Crystal record: Ba3PbO4 (Amm2)

Ba3PbO4 was derived from PbO (Pbcm) by replacing 75% of the Pb by Ba in an ordered pattern.

How was it computed?
HSE06+D3: hybrid DFT (VASP), gave the structure
r2SCAN+D3(BJ): meta-GGA DFT (VASP), relaxed for itself
SevenNet-l3i5+D3(BJ): machine-learned potential, relaxed for itself

Computing times, on virtual CPUs of a shared Intel Xeon server
Method | k-points | One run
HSE06+D3 (VASP) | 3×3×3 | not given
r2SCAN+D3(BJ) (VASP) | 4×5×5 | not given
MVS (VASP) | 4×5×5 | not given
rSCAN (GPAW) | 4×5×5 | 12 min on 2 CPUs
DSH (VASP) | 2×3×3 | not given
SevenNet-l3i5+D3(BJ) | n/a | under 1 s on 1 CPU
One run is the wall time to compute the 8-atom cell from scratch, at fixed geometry with those k-points, plus any analysis of its bands, orbitals and charges, which differs between methods. One run of DSH (VASP) leaves out the run for its permittivity. Semilocal runs correct the energies, forces and stresses of HSE06+D3 (VASP) for a coarse k-mesh, and a single run's time leaves them out.

An atom moved by 0.8 Å as the cell relaxed, so its bonds may not be those that it was built with. A machine-learned potential finds that this structure, once disturbed, distorts and gains at least 12 meV per atom. Spin-orbit coupling is left out of the properties listed below, though the crystal holds Pb. HSE06+D3 (VASP): In tests on layered crystals, this functional mostly had a layer's own lattice within 1%, but put the layers 2 to 3% too far apart. The HSE06+D3 k-mesh is coarse, which can put its gap about 0.05 eV off.

Where are the atoms?
The crystal is orthorhombic (Amm2). Its primitive cell in fractional coordinates:
a, b, c = 5.509, 5.509, 5.338 Å; α, β, γ = 90°, 90°, 89.01°
O 0.244 0.9157 0.25
O 0.7352 0.0148 0.75
O 0.2301 0.5199 0.75
O 0.8343 0.506 0.25
Pb 0.2328 0.5172 0.25
Ba 0.741 0.511 0.75
Ba 0.239 0.009 0.75
Ba 0.7435 0.0065 0.25

What is known of its stability?
At 0 K, SevenNet-l3i5+D3(BJ) finds it unstable, with imaginary vibration at the zone centre (down to 219i cm⁻¹).

What does the calculation predict?
Band gap (eV): HSE06+D3 gives 2.71, r2SCAN+D3(BJ) gives 2.21
Formation energy (eV/atom): r2SCAN+D3(BJ) gives −2.507, SevenNet-l3i5+D3(BJ) gives −2.283
Volume per atom (Å³): HSE06+D3 gives 20.25, r2SCAN+D3(BJ) gives 20.33, SevenNet-l3i5+D3(BJ) gives 20.96
Harmonic-mean electron mass (m_e): HSE06+D3 gives 0.891, r2SCAN+D3(BJ) gives 0.987

In HSE06+D3 the gap is indirect. The hybrid DSH in the program VASP disagrees on the band gap, giving 3.40 eV.